Relaxed structures: PbSnO2

In PbSnO2, every O atom was replaced by S or Se. Each began in the structure of PbSnO2, and the atoms and the lattice relaxed within its symmetry.

PbSnSe2 (P4mm), unstable to distortion according to a learned potential, relaxed in rev-vdW-DF2 (VASP):
{"group": "P4mm", "cell": {"a": 5.232, "c": 4.087}, "sites": [["Pb", "1a", 0, 0, 0.3449], ["Se", "2c", 0, 0.5, 0.986], ["Sn", "1b", 0.5, 0.5, 0.6832]]}
